Relaxed structures from a DFT study of Bi on Te's site in GeTe (R3m)

They can include metastable forms and reference structures, such as a clean host or a free molecule. Learned potentials proposed many of the starting structures, and made any amorphous part.

A periodic cell (BiGe25Te24, charge -1), relaxed in r2SCAN+rVV10:
50
Lattice="0 0 -10.8076 10.4285 6.0209 -3.6025 0 -12.0418 -3.6025" pbc="T T T"
Ge 10.411 -1.187 -14.46
Ge 8.346 -4.831 -14.444
Te 0.023 -9.62 -12.954
Te 2.102 -6.014 -12.956
Te 6.269 -6.007 -12.955
Te 4.194 -2.399 -12.956
Te 8.361 -2.394 -12.961
Te 6.281 1.222 -12.962
Te 8.372 4.831 -12.956
Ge 4.162 -7.239 -10.87
Ge 8.351 -7.21 -10.875
Ge 10.409 -3.652 -10.881
Ge 2.067 -3.612 -10.87
Ge 6.227 -3.613 -10.889
Ge 4.152 -0.017 -10.866
Ge 8.329 -0.01 -10.859
Ge 6.232 3.592 -10.862
Ge 2.038 -10.86 -10.83
Ge 10.418 3.626 -10.843
Te 2.103 -8.414 -9.352
Te 0.021 -4.796 -9.352
Te 4.194 -4.808 -9.366
Te 8.36 -4.797 -9.354
Te 4.197 2.418 -9.366
Te 2.107 -1.195 -9.349
Te 6.276 -1.192 -9.35
Te 8.363 2.41 -9.348
Ge 4.153 -9.642 -7.277
Ge 2.068 -6.031 -7.261
Ge 6.248 -6.031 -7.267
Ge 10.411 -6.029 -7.259
Ge 4.176 -2.428 -7.257
Ge 8.331 -2.429 -7.264
Ge 6.242 1.204 -7.269
Ge 10.411 1.183 -7.283
Te 4.198 -7.214 -5.76
Te 2.109 -3.599 -5.759
Te 4.197 0.005 -5.755
Te 8.367 0.011 -5.762
Te 0.026 -7.208 -5.749
Te 6.285 -3.607 -5.746
Bi 0.005 0.001 -5.681
Te 6.267 3.618 -5.749
Ge 2.059 -8.442 -3.667
Ge 4.149 -4.826 -3.658
Ge 2.03 -1.192 -3.681
Ge 6.233 -1.217 -3.658
Ge 8.329 2.408 -3.664
Te 0.023 -2.403 -2.152
Te 2.109 1.216 -2.152

A periodic cell (BiGe25Te24, charge +1), relaxed in r2SCAN+rVV10:
50
Lattice="0 0 -10.8076 10.4285 6.0209 -3.6025 0 -12.0418 -3.6025" pbc="T T T"
Ge 8.293 -4.823 -14.424
Te 0.038 -9.609 -12.962
Te 6.265 -5.989 -12.955
Te 8.374 -2.376 -12.992
Te 8.37 4.831 -12.966
Te 2.104 -6.006 -12.941
Te 4.178 -2.37 -12.945
Te 6.283 1.209 -12.934
Ge 0.013 -7.224 -10.887
Ge 4.191 -7.225 -10.909
Ge 2.076 -3.63 -10.865
Ge 6.203 -3.629 -10.869
Ge 4.157 -0.02 -10.861
Ge 6.227 3.594 -10.863
Ge 8.301 -7.245 -10.808
Ge 10.339 -3.688 -10.82
Ge 8.304 -0.033 -10.836
Ge 10.394 3.572 -10.825
Te 2.164 -8.416 -9.422
Te 0.033 -4.803 -9.352
Te 4.199 -4.801 -9.365
Te 2.128 -1.187 -9.359
Te 8.327 -4.809 -9.322
Te 6.28 -1.194 -9.332
Te 4.208 2.43 -9.335
Te 8.373 2.401 -9.349
Ge 2.057 -6.045 -7.264
Ge 6.244 -6.033 -7.259
Ge 4.18 -2.403 -7.286
Ge 8.325 -2.416 -7.261
Ge 2.088 1.206 -7.279
Ge 6.274 1.217 -7.307
Ge 10.389 1.17 -7.269
Te 2.128 -3.599 -5.79
Bi 0.05 0.029 -5.77
Te 8.377 0.013 -5.765
Te 4.225 0.059 -5.825
Te 0.037 -7.236 -5.735
Te 4.187 -7.208 -5.731
Te 6.289 -3.595 -5.744
Te 6.259 3.614 -5.741
Te 10.425 3.6 -5.722
Ge 2.058 -8.435 -3.66
Ge 6.22 -1.217 -3.662
Ge 8.328 2.401 -3.658
Ge 10.411 6.01 -3.654
Ge 4.121 -4.835 -3.639
Ge 1.972 -1.239 -3.62
Ge 4.139 2.387 -3.626
Te 2.097 1.21 -2.108

A periodic cell (BiGe25Te24, atomic moments summing to 0.6 μB), relaxed in r2SCAN+rVV10:
50
Lattice="0 0 -10.8076 10.4285 6.0209 -3.6025 0 -12.0418 -3.6025" pbc="T T T"
Ge 10.427 -1.196 -14.474
Ge 8.314 -4.83 -14.437
Te 0.034 -9.612 -12.959
Te 2.103 -6.007 -12.952
Te 6.263 -6 -12.963
Te 4.189 -2.387 -12.951
Te 8.365 -2.386 -12.979
Te 6.281 1.215 -12.951
Te 8.371 4.832 -12.96
Ge 2.063 -10.848 -10.856
Ge 4.179 -7.23 -10.892
Ge 10.378 -3.664 -10.851
Ge 2.075 -3.62 -10.864
Ge 6.219 -3.62 -10.881
Ge 4.16 -0.015 -10.864
Ge 8.319 -0.024 -10.852
Ge 6.226 3.593 -10.865
Ge 8.324 -7.231 -10.834
Ge 10.398 3.597 -10.835
Te 2.137 -8.414 -9.394
Te 0.026 -4.8 -9.35
Te 4.198 -4.805 -9.367
Te 2.121 -1.189 -9.355
Te 4.199 2.424 -9.352
Te 8.364 2.404 -9.355
Te 6.263 -8.425 -9.347
Te 8.345 -4.803 -9.34
Te 6.28 -1.194 -9.344
Ge 2.065 -6.034 -7.264
Ge 6.251 -6.028 -7.26
Ge 4.178 -2.416 -7.274
Ge 8.331 -2.421 -7.26
Ge 6.261 1.211 -7.289
Ge 10.403 1.18 -7.279
Te 2.116 -3.599 -5.778
Te 4.212 0.035 -5.797
Te 8.373 0.015 -5.766
Te 0.03 -7.218 -5.742
Te 4.192 -7.21 -5.748
Te 6.286 -3.6 -5.745
Bi 0.022 0.013 -5.729
Ge 2.064 -8.434 -3.664
Ge 4.134 -4.827 -3.654
Ge 6.231 -1.215 -3.662
Ge 4.149 2.395 -3.651
Ge 8.334 2.406 -3.66
Ge 10.417 6.015 -3.654
Ge 2.011 -1.217 -3.65
Te 0.01 -2.408 -2.136
Te 2.101 1.214 -2.128

A periodic cell (BiGe50Te49, charge -1), relaxed in r2SCAN+rVV10:
100
Lattice="10.4285 -6.0209 -7.205 0 12.0418 -7.205 10.4285 6.0209 7.205" pbc="T T T"
Ge 10.43 3.589 -10.782
Ge 8.366 7.146 -10.816
Ge 12.494 7.146 -10.812
Te 10.423 -1.142 -9.359
Te 8.326 2.455 -9.354
Te 12.519 2.455 -9.351
Te 6.246 6.077 -9.367
Te 14.607 6.08 -9.369
Te 4.166 9.687 -9.367
Te 8.335 9.687 -9.369
Te 12.517 9.69 -9.372
Te 16.681 9.689 -9.367
Bi 10.425 6.056 -9.268
Ge 10.43 8.312 -7.259
Ge 10.427 1.139 -7.234
Ge 8.377 4.761 -7.23
Ge 12.475 4.764 -7.226
Ge 6.256 8.372 -7.236
Ge 14.603 8.371 -7.238
Ge 4.161 11.986 -7.232
Ge 8.354 11.984 -7.24
Ge 12.508 11.984 -7.24
Ge 16.696 11.986 -7.232
Te 10.424 -3.559 -5.766
Te 8.334 0.052 -5.763
Te 12.512 0.051 -5.764
Te 6.238 3.66 -5.763
Te 14.605 3.662 -5.762
Te 4.162 7.278 -5.768
Te 8.337 7.279 -5.761
Te 12.51 7.28 -5.758
Te 16.685 7.281 -5.769
Te 2.077 10.892 -5.758
Te 6.252 10.896 -5.763
Te 10.426 10.909 -5.753
Te 14.597 10.893 -5.766
Te 18.77 10.891 -5.759
Te 10.422 3.657 -5.744
Ge 10.427 13.171 -3.673
Ge 6.262 -1.265 -3.636
Ge 10.431 -1.275 -3.638
Ge 14.601 -1.263 -3.639
Ge 4.169 2.356 -3.645
Ge 8.34 2.354 -3.636
Ge 12.516 2.356 -3.639
Ge 16.685 2.361 -3.649
Ge 2.09 5.975 -3.626
Ge 6.254 5.958 -3.643
Ge 10.428 5.974 -3.643
Ge 14.604 5.961 -3.644
Ge 18.772 5.974 -3.629
Ge 4.172 9.58 -3.628
Ge 8.351 9.582 -3.641
Ge 12.51 9.583 -3.639
Ge 16.688 9.581 -3.632
Ge 6.26 13.188 -3.64
Ge 14.602 13.186 -3.641
Te 2.078 1.262 -2.161
Te 6.252 1.264 -2.165
Te 10.425 1.257 -2.164
Te 14.595 1.268 -2.168
Te 18.766 1.262 -2.165
Te 4.167 4.877 -2.163
Te 8.339 4.875 -2.168
Te 12.507 4.879 -2.168
Te 16.679 4.879 -2.162
Te 6.254 8.48 -2.169
Te 10.424 8.485 -2.163
Te 14.594 8.482 -2.17
Te 8.342 12.094 -2.168
Te 12.505 12.096 -2.169
Te 10.424 15.711 -2.167
Ge 2.084 3.547 -0.031
Ge 18.777 3.548 -0.032
Ge 6.247 3.552 -0.045
Ge 10.432 3.557 -0.046
Ge 14.612 3.552 -0.045
Ge 4.173 7.178 -0.033
Ge 8.342 7.183 -0.03
Ge 12.519 7.183 -0.03
Ge 16.686 7.179 -0.035
Ge 6.25 10.774 -0.029
Ge 10.431 10.812 -0.03
Ge 14.608 10.774 -0.032
Ge 8.354 14.402 -0.036
Ge 12.506 14.402 -0.036
Ge 10.429 18.002 -0.034
Te 4.178 2.469 1.436
Te 8.338 2.476 1.43
Te 12.51 2.474 1.432
Te 16.672 2.47 1.436
Te 6.254 6.079 1.439
Te 10.425 6.081 1.439
Te 14.595 6.08 1.44
Te 8.345 9.697 1.44
Te 12.502 9.696 1.44
Te 10.425 13.3 1.442
Ge 8.344 4.762 3.565
Ge 12.514 4.763 3.567
Ge 10.428 8.376 3.566

A periodic cell (BiGe50Te49, atomic moments summing to 0.7 μB), relaxed in r2SCAN+rVV10:
100
Lattice="10.4285 -6.0209 -7.205 0 12.0418 -7.205 10.4285 6.0209 7.205" pbc="T T T"
Ge 10.425 3.581 -10.826
Ge 8.317 7.166 -10.789
Ge 12.528 7.158 -10.803
Te 10.421 -1.157 -9.37
Te 8.332 2.451 -9.377
Te 12.509 2.45 -9.378
Te 6.234 6.078 -9.379
Te 14.608 6.077 -9.384
Te 4.151 9.69 -9.38
Te 8.321 9.686 -9.379
Te 12.52 9.687 -9.377
Te 16.688 9.689 -9.377
Bi 10.425 6.049 -9.304
Ge 10.428 8.32 -7.273
Ge 10.428 1.147 -7.235
Ge 8.35 4.766 -7.229
Ge 12.506 4.772 -7.225
Ge 6.253 8.373 -7.242
Ge 14.602 8.377 -7.242
Ge 4.16 11.984 -7.244
Ge 8.347 11.988 -7.239
Ge 12.508 11.989 -7.24
Ge 16.694 11.985 -7.244
Te 10.424 -3.563 -5.776
Te 8.336 0.047 -5.767
Te 12.512 0.048 -5.766
Te 6.247 3.652 -5.759
Te 10.425 3.655 -5.75
Te 14.597 3.654 -5.759
Te 4.159 7.272 -5.77
Te 8.334 7.275 -5.766
Te 12.511 7.277 -5.765
Te 16.685 7.278 -5.771
Te 2.079 10.885 -5.773
Te 6.25 10.893 -5.773
Te 10.425 10.897 -5.758
Te 14.595 10.892 -5.774
Te 18.766 10.884 -5.771
Ge 6.272 13.197 -3.651
Ge 10.425 13.171 -3.684
Ge 14.58 13.201 -3.651
Ge 6.243 -1.26 -3.644
Ge 10.429 -1.28 -3.648
Ge 14.604 -1.255 -3.643
Ge 8.34 2.343 -3.637
Ge 12.515 2.347 -3.634
Ge 16.694 2.349 -3.638
Ge 4.157 2.35 -3.643
Ge 2.085 5.969 -3.636
Ge 6.251 5.96 -3.646
Ge 10.428 5.969 -3.639
Ge 14.601 5.957 -3.643
Ge 18.767 5.969 -3.637
Ge 4.165 9.572 -3.648
Ge 8.345 9.58 -3.645
Ge 12.512 9.582 -3.644
Ge 16.686 9.573 -3.646
Te 10.424 1.245 -2.171
Te 2.074 1.258 -2.161
Te 6.242 1.256 -2.172
Te 14.6 1.257 -2.167
Te 18.769 1.257 -2.159
Te 4.162 4.862 -2.178
Te 8.336 4.866 -2.176
Te 12.509 4.866 -2.17
Te 16.681 4.86 -2.174
Te 6.251 8.477 -2.173
Te 10.424 8.482 -2.169
Te 14.593 8.477 -2.176
Te 8.344 12.094 -2.182
Te 12.5 12.095 -2.183
Te 10.421 15.705 -2.176
Ge 6.236 3.556 -0.05
Ge 10.425 3.563 -0.052
Ge 14.617 3.55 -0.042
Ge 2.074 3.552 -0.044
Ge 18.782 3.552 -0.044
Ge 4.162 7.174 -0.045
Ge 8.335 7.173 -0.04
Ge 12.519 7.175 -0.036
Ge 16.691 7.171 -0.043
Ge 6.258 10.785 -0.034
Ge 10.423 10.805 -0.041
Ge 14.594 10.777 -0.032
Ge 8.346 14.402 -0.043
Ge 12.506 14.398 -0.043
Ge 10.426 17.999 -0.044
Te 4.159 2.459 1.431
Te 8.329 2.473 1.419
Te 12.515 2.476 1.426
Te 16.693 2.457 1.436
Te 6.24 6.072 1.429
Te 10.425 6.073 1.426
Te 14.602 6.065 1.432
Te 8.335 9.678 1.438
Te 12.504 9.678 1.436
Te 10.422 13.29 1.431
Ge 8.35 4.766 3.564
Ge 12.503 4.768 3.564
Ge 10.429 8.376 3.573

A periodic cell (BiGe50Te49, charge -1), relaxed in r2SCAN+rVV10:
100
Lattice="10.4285 -6.0209 -7.205 0 12.0418 -7.205 10.4285 6.0209 7.205" pbc="T T T"
Ge 10.425 3.646 -10.793
Ge 8.37 7.211 -10.798
Ge 12.483 7.212 -10.8
Te 10.428 -1.203 -9.369
Te 8.338 2.404 -9.37
Te 12.515 2.406 -9.37
Te 6.25 6.022 -9.378
Te 14.604 6.02 -9.377
Te 4.169 9.632 -9.376
Te 8.335 9.638 -9.374
Te 12.517 9.639 -9.373
Te 16.686 9.633 -9.375
Bi 10.428 6.027 -9.272
Ge 10.427 1.203 -7.237
Ge 8.377 4.835 -7.238
Ge 12.476 4.834 -7.237
Ge 6.256 8.426 -7.234
Ge 10.427 8.37 -7.239
Ge 14.597 8.425 -7.235
Te 10.427 -3.615 -5.762
Te 8.342 -0.001 -5.773
Te 12.513 -0.002 -5.773
Te 6.246 3.609 -5.766
Te 10.426 3.608 -5.758
Te 14.607 3.611 -5.764
Te 4.169 7.227 -5.771
Te 8.341 7.223 -5.758
Te 12.515 7.221 -5.757
Te 16.685 7.227 -5.771
Te 2.086 10.836 -5.763
Te 6.255 10.838 -5.773
Te 10.425 10.845 -5.767
Te 14.6 10.837 -5.773
Te 18.768 10.836 -5.764
Ge 10.427 13.219 -3.662
Ge 6.257 -1.203 -3.63
Ge 10.425 -1.205 -3.617
Ge 14.595 -1.204 -3.628
Ge 4.181 2.415 -3.646
Ge 8.336 2.409 -3.629
Ge 12.516 2.409 -3.628
Ge 16.674 2.415 -3.643
Ge 2.084 6.029 -3.624
Ge 6.253 6.019 -3.631
Ge 10.426 6.019 -3.62
Ge 14.602 6.019 -3.63
Ge 18.77 6.029 -3.623
Ge 4.169 9.638 -3.618
Ge 8.344 9.635 -3.633
Ge 12.509 9.636 -3.636
Ge 16.683 9.638 -3.617
Ge 6.251 13.242 -3.631
Ge 14.6 13.24 -3.631
Te 2.091 1.207 -2.173
Te 6.256 1.207 -2.171
Te 10.426 1.208 -2.167
Te 14.599 1.205 -2.17
Te 18.765 1.205 -2.172
Te 4.17 4.817 -2.174
Te 8.337 4.812 -2.171
Te 12.518 4.814 -2.173
Te 16.685 4.817 -2.173
Te 6.259 8.427 -2.171
Te 10.429 8.425 -2.176
Te 14.594 8.426 -2.173
Te 8.343 12.037 -2.179
Te 12.511 12.036 -2.179
Te 10.427 15.64 -2.178
Ge 4.161 0.004 -0.025
Ge 8.352 -0.006 -0.028
Ge 12.5 -0.006 -0.025
Ge 16.692 0.004 -0.026
Ge 2.085 3.603 -0.024
Ge 6.239 3.609 -0.032
Ge 10.426 3.617 -0.031
Ge 14.613 3.609 -0.034
Ge 18.767 3.603 -0.023
Ge 4.171 7.235 -0.027
Ge 8.34 7.229 -0.03
Ge 12.509 7.228 -0.031
Ge 16.681 7.234 -0.028
Ge 6.246 10.836 -0.029
Ge 14.607 10.836 -0.031
Ge 10.427 10.857 -0.038
Ge 8.347 14.454 -0.029
Ge 12.506 14.454 -0.028
Te 4.175 2.408 1.437
Te 8.341 2.416 1.431
Te 12.513 2.416 1.431
Te 16.677 2.406 1.438
Te 6.26 6.023 1.434
Te 10.425 6.024 1.432
Te 14.591 6.024 1.43
Te 8.344 9.634 1.432
Te 12.511 9.633 1.431
Te 10.427 13.242 1.435
Ge 8.346 4.817 3.572
Ge 12.506 4.818 3.571
Ge 10.427 8.426 3.573
Ge 10.426 6.013 7.175

A periodic cell (BiGe25Te24, net moment 1 μB), relaxed in HSE06:
50
Lattice="0 0 -10.8076 10.4285 6.0209 -3.6025 0 -12.0418 -3.6025" pbc="T T T"
Te 8.367 -7.21 -16.569
Ge 10.427 -1.196 -14.472
Ge 8.311 -4.83 -14.431
Te 0.034 -9.614 -12.965
Te 2.103 -6.005 -12.956
Te 6.26 -6.003 -12.966
Te 4.189 -2.386 -12.953
Te 8.368 -2.386 -12.984
Te 6.278 1.212 -12.956
Ge 4.179 -7.227 -10.886
Ge 2.074 -3.619 -10.86
Ge 6.218 -3.621 -10.878
Ge 4.16 -0.014 -10.862
Ge 6.225 3.594 -10.861
Ge 8.326 -7.232 -10.83
Ge 10.38 -3.665 -10.849
Ge 8.32 -0.025 -10.849
Ge 10.4 3.597 -10.829
Te 2.136 -8.413 -9.401
Te 0.025 -4.802 -9.355
Te 4.196 -4.802 -9.37
Te 2.123 -1.188 -9.361
Te 6.279 -1.195 -9.353
Te 4.199 2.422 -9.356
Te 8.36 2.403 -9.363
Bi 0.02 -12.028 -9.335
Te 8.345 -4.8 -9.345
Ge 2.064 -6.035 -7.258
Ge 6.249 -6.027 -7.256
Ge 4.178 -2.411 -7.268
Ge 8.332 -2.415 -7.254
Ge 6.262 1.21 -7.285
Ge 10.4 1.176 -7.275
Ge 4.151 -9.644 -7.25
Ge 2.065 1.192 -7.247
Te 4.191 -7.21 -5.75
Te 2.118 -3.602 -5.781
Te 6.284 -3.599 -5.752
Te 4.213 0.036 -5.799
Te 8.369 0.016 -5.766
Te 0.029 -7.221 -5.746
Te 6.263 3.616 -5.749
Ge 2.068 -8.433 -3.656
Ge 6.233 -1.217 -3.656
Ge 8.334 2.405 -3.652
Ge 10.42 6.014 -3.653
Ge 4.136 -4.824 -3.645
Ge 2.014 -1.218 -3.645
Te 0.014 -2.412 -2.143
Te 2.101 1.214 -2.135

A periodic cell (BiGe25Te24, charge -1), relaxed in HSE06:
50
Lattice="0 0 -10.8076 10.4285 6.0209 -3.6025 0 -12.0418 -3.6025" pbc="T T T"
Ge 10.411 -1.187 -14.458
Ge 8.343 -4.831 -14.437
Te 0.024 -9.622 -12.96
Te 2.102 -6.012 -12.96
Te 6.266 -6.01 -12.958
Te 4.194 -2.398 -12.958
Te 8.364 -2.394 -12.966
Te 6.278 1.219 -12.967
Te 8.369 4.831 -12.962
Ge 4.162 -7.235 -10.864
Ge 8.353 -7.212 -10.87
Ge 10.412 -3.653 -10.879
Ge 2.066 -3.611 -10.866
Ge 6.226 -3.615 -10.885
Ge 4.152 -0.015 -10.863
Ge 8.33 -0.011 -10.855
Ge 6.231 3.593 -10.858
Ge 2.04 -10.861 -10.824
Ge 10.42 3.626 -10.837
Te 2.103 -8.413 -9.359
Te 0.021 -4.797 -9.357
Te 4.191 -4.805 -9.368
Te 8.36 -4.794 -9.359
Te 2.11 -1.195 -9.355
Te 6.275 -1.193 -9.358
Te 4.197 2.416 -9.37
Te 8.359 2.409 -9.356
Ge 4.155 -9.638 -7.273
Ge 2.067 -6.032 -7.255
Ge 6.246 -6.029 -7.263
Ge 4.176 -2.424 -7.252
Ge 8.331 -2.424 -7.258
Ge 6.243 1.203 -7.265
Ge 10.408 1.179 -7.278
Te 0.025 -7.211 -5.753
Te 4.197 -7.214 -5.763
Te 2.111 -3.602 -5.762
Te 6.283 -3.605 -5.754
Te 4.198 0.006 -5.757
Te 8.363 0.013 -5.762
Te 6.268 3.617 -5.754
Bi 0.004 0.002 -5.685
Ge 2.062 -8.44 -3.659
Ge 2.033 -1.194 -3.677
Ge 6.235 -1.219 -3.652
Ge 8.329 2.406 -3.657
Ge 10.413 6.011 -3.655
Ge 4.151 -4.824 -3.65
Te 0.027 -2.408 -2.158
Te 2.109 1.216 -2.159

A periodic cell (BiGe25Te24, charge +1), relaxed in HSE06:
50
Lattice="0 0 -10.8076 10.4285 6.0209 -3.6025 0 -12.0418 -3.6025" pbc="T T T"
Ge 8.285 -4.819 -14.416
Te 0.043 -9.607 -12.972
Te 6.258 -5.991 -12.963
Te 8.369 -2.381 -13.003
Te 8.367 4.828 -12.984
Te 2.098 -6.013 -12.943
Te 4.174 -2.375 -12.942
Te 6.288 1.21 -12.944
Ge 0.017 -7.224 -10.886
Ge 4.197 -7.227 -10.904
Ge 2.076 -3.625 -10.862
Ge 6.206 -3.631 -10.859
Ge 4.162 -0.011 -10.855
Ge 6.217 3.589 -10.851
Ge 10.35 -3.684 -10.816
Ge 8.3 -0.032 -10.829
Ge 10.397 3.565 -10.815
Te 2.161 -8.418 -9.426
Te 0.034 -4.804 -9.361
Te 4.191 -4.803 -9.372
Te 2.129 -1.183 -9.37
Te 8.37 2.397 -9.36
Te 8.331 -4.811 -9.328
Te 6.272 -1.199 -9.339
Te 4.204 2.428 -9.341
Ge 2.056 -6.051 -7.254
Ge 6.243 -6.032 -7.255
Ge 4.181 -2.397 -7.284
Ge 8.331 -2.414 -7.26
Ge 2.093 1.207 -7.262
Ge 6.271 1.225 -7.303
Ge 10.388 1.169 -7.257
Ge 8.304 4.794 -7.201
Te 2.122 -3.603 -5.799
Te 6.286 -3.59 -5.757
Bi 0.041 0.023 -5.773
Te 8.366 0.008 -5.77
Te 4.22 0.057 -5.825
Te 0.031 -7.239 -5.736
Te 4.191 -7.203 -5.739
Te 6.262 3.616 -5.746
Ge 2.07 -8.434 -3.652
Ge 6.216 -1.215 -3.651
Ge 8.327 2.399 -3.654
Ge 10.418 6.015 -3.651
Ge 4.12 -4.837 -3.627
Ge 1.985 -1.236 -3.611
Ge 4.15 2.394 -3.622
Te -0.001 -2.421 -2.123
Te 2.103 1.214 -2.11

A periodic cell (BiGe25Te24, net moment 1 μB), relaxed in DD-RSH-CAM:
50
Lattice="0 0 -10.8076 10.4285 6.0209 -3.6025 0 -12.0418 -3.6025" pbc="T T T"
Te 8.367 -7.21 -16.558
Ge 8.312 -4.83 -14.442
Te 0.033 -9.614 -12.954
Te 6.259 -6.003 -12.955
Te 8.367 -2.386 -12.973
Te 2.103 -6.005 -12.945
Te 4.188 -2.387 -12.942
Te 6.277 1.212 -12.945
Ge -0.001 -7.216 -10.88
Ge 4.18 -7.226 -10.897
Ge 10.381 -3.664 -10.86
Ge 2.075 -3.618 -10.871
Ge 6.219 -3.621 -10.889
Ge 4.161 -0.014 -10.873
Ge 8.321 -0.024 -10.86
Ge 6.226 3.594 -10.872
Ge 8.327 -7.232 -10.841
Ge 10.4 3.597 -10.84
Te 2.135 -8.413 -9.39
Te 4.195 -4.802 -9.359
Te 2.123 -1.188 -9.35
Te 8.36 2.403 -9.352
Bi 0.02 -12.029 -9.324
Te 0.025 -4.802 -9.344
Te 8.344 -4.801 -9.334
Te 6.278 -1.195 -9.342
Te 4.198 2.422 -9.345
Ge 4.151 -9.644 -7.261
Ge 2.065 -6.034 -7.269
Ge 6.25 -6.027 -7.267
Ge 4.179 -2.411 -7.279
Ge 8.332 -2.414 -7.266
Ge 2.066 1.192 -7.258
Ge 6.263 1.211 -7.296
Ge 10.401 1.177 -7.286
Te 2.118 -3.602 -5.77
Te 4.212 0.035 -5.788
Te 8.368 0.016 -5.755
Te 0.028 -7.221 -5.735
Te 4.19 -7.211 -5.739
Te 6.283 -3.599 -5.741
Te 6.262 3.615 -5.738
Ge 2.069 -8.432 -3.667
Ge 4.137 -4.824 -3.656
Ge 2.015 -1.218 -3.656
Ge 6.234 -1.217 -3.667
Ge 8.334 2.405 -3.663
Ge 10.421 6.014 -3.664
Te 0.013 -2.412 -2.131
Te 2.1 1.213 -2.124

A periodic cell (BiGe25Te24, charge -1), relaxed in DD-RSH-CAM:
50
Lattice="0 0 -10.8076 10.4285 6.0209 -3.6025 0 -12.0418 -3.6025" pbc="T T T"
Ge 10.412 -1.186 -14.469
Ge 8.344 -4.831 -14.448
Te 8.363 -2.394 -12.955
Te 6.277 1.218 -12.956
Te 8.368 4.831 -12.951
Te 0.023 -9.623 -12.949
Te 2.101 -6.013 -12.949
Te 6.265 -6.01 -12.947
Te 4.194 -2.398 -12.947
Ge 4.163 -7.235 -10.875
Ge 8.354 -7.211 -10.881
Ge 10.413 -3.652 -10.89
Ge 2.066 -3.611 -10.877
Ge 6.227 -3.614 -10.896
Ge 4.153 -0.015 -10.874
Ge 8.331 -0.01 -10.866
Ge 6.232 3.593 -10.869
Ge 2.041 -10.861 -10.835
Ge 10.42 3.627 -10.848
Te 4.19 -4.805 -9.357
Te 4.196 2.415 -9.359
Te 2.102 -8.413 -9.348
Te 0.02 -4.798 -9.346
Te 8.359 -4.795 -9.348
Te 2.109 -1.195 -9.344
Te 6.274 -1.194 -9.347
Te 8.359 2.409 -9.345
Ge 4.156 -9.638 -7.284
Ge 2.068 -6.032 -7.266
Ge 6.247 -6.029 -7.274
Ge 4.176 -2.424 -7.263
Ge 8.332 -2.423 -7.269
Ge 6.243 1.204 -7.276
Ge 10.409 1.18 -7.289
Te 4.196 -7.214 -5.752
Te 2.11 -3.602 -5.751
Te 8.363 0.012 -5.751
Te 0.024 -7.211 -5.742
Te 6.282 -3.606 -5.742
Bi 0.003 0.002 -5.674
Te 4.197 0.006 -5.746
Te 6.267 3.616 -5.743
Ge 2.063 -8.44 -3.67
Ge 4.152 -4.823 -3.66
Ge 2.034 -1.193 -3.688
Ge 6.236 -1.218 -3.663
Ge 8.33 2.407 -3.668
Ge 10.414 6.012 -3.666
Te 0.026 -2.408 -2.147
Te 2.108 1.215 -2.148

A periodic cell (BiGe25Te24, charge +1), relaxed in DD-RSH-CAM:
50
Lattice="0 0 -10.8076 10.4285 6.0209 -3.6025 0 -12.0418 -3.6025" pbc="T T T"
Ge 8.291 -4.822 -14.429
Te 0.037 -9.611 -12.957
Te 8.376 -2.376 -12.986
Te 8.365 4.83 -12.961
Te 2.103 -6.004 -12.934
Te 6.261 -5.993 -12.947
Te 4.178 -2.37 -12.936
Te 6.279 1.206 -12.928
Ge 0.014 -7.223 -10.896
Ge 4.193 -7.221 -10.914
Ge 2.076 -3.628 -10.871
Ge 6.203 -3.63 -10.877
Ge 4.157 -0.018 -10.87
Ge 6.227 3.596 -10.87
Ge 8.304 -7.246 -10.814
Ge 10.342 -3.688 -10.829
Ge 8.306 -0.033 -10.844
Ge 10.396 3.572 -10.83
Bi 0.048 -12.012 -9.366
Te 2.162 -8.415 -9.418
Te 4.195 -4.799 -9.357
Te 2.129 -1.187 -9.354
Te 0.032 -4.805 -9.345
Te 8.327 -4.806 -9.316
Te 6.279 -1.195 -9.329
Te 4.207 2.427 -9.328
Te 8.368 2.4 -9.345
Ge 2.057 -6.045 -7.269
Ge 6.242 -6.031 -7.266
Ge 4.181 -2.399 -7.292
Ge 8.326 -2.41 -7.266
Ge 2.09 1.205 -7.284
Ge 6.276 1.217 -7.314
Ge 10.387 1.166 -7.276
Te 2.129 -3.602 -5.783
Te 8.373 0.014 -5.754
Te 4.225 0.059 -5.816
Te 0.035 -7.24 -5.728
Te 4.185 -7.208 -5.723
Te 6.286 -3.594 -5.74
Te 6.259 3.612 -5.736
Ge 2.062 -8.433 -3.663
Ge 6.223 -1.219 -3.666
Ge 8.329 2.4 -3.662
Ge 10.415 6.009 -3.663
Ge 4.124 -4.832 -3.642
Ge 1.976 -1.24 -3.626
Ge 4.141 2.39 -3.632
Te -0.001 -2.426 -2.115
Te 2.095 1.21 -2.104
